Crystal record: SiGe9 (Cm)

This crystal was derived from SnGe9 (Cm; itself made from Ge by substitution) by replacing Sn by Si.

How was it computed?
GPAW relaxed the cell in PBE, with GPAW's PBE PAW data sets, plane waves to 550 eV, Gaussian smearing of 0.1 eV. A copy was also relaxed with the machine-learned potential PET-OMAD-S.

Computing times, on virtual CPUs of a shared server
Method | k-points | One run
PBE (GPAW) | 7×7×7 | 4.4 min on 8 CPUs
PET-OMAD-S | n/a | under 1 s on 1 CPU
One run is the wall time to compute the 10-atom cell from scratch, at fixed geometry with those k-points, plus any analysis of its bands, orbitals and charges, which differs between methods.

Where are the atoms?
The crystal is monoclinic, Cm (No. 8), with a = 13.446 Å, b = 4.058 Å, c = 9.929 Å, β = 119.5°. Its sites are Ge 2a (0.4033, 0, 0.856), 2a (0.2008, 0, 0.801), 2a (0.6007, 0, 0.649), 2a (0.4010, 0, 0.603), 2a (0.8008, 0, 0.451), 2a (0.5992, 0, 0.397), 2a (0.9991, 0, 0.245), 2a (0.7990, 0, 0.199), 2a (0.1963, 0, 0.049); Si 2a (0.9998, 0, 0). Si has 4 Ge at 2.44 to 2.45 Å.

What does the calculation predict?
Property | Method and value
Formation energy (eV/atom) | PBE gives 0.008, PET-OMAD-S gives 0.004
Volume per atom (Å³) | PBE gives 23.56, PET-OMAD-S gives 22.45
Bulk modulus (GPa) | PET-OMAD-S gives 67

It has no band gap in PBE.

What is known of its stability?
At 0 K, PET-OMAD-S finds no imaginary vibration in a supercell of 40 atoms.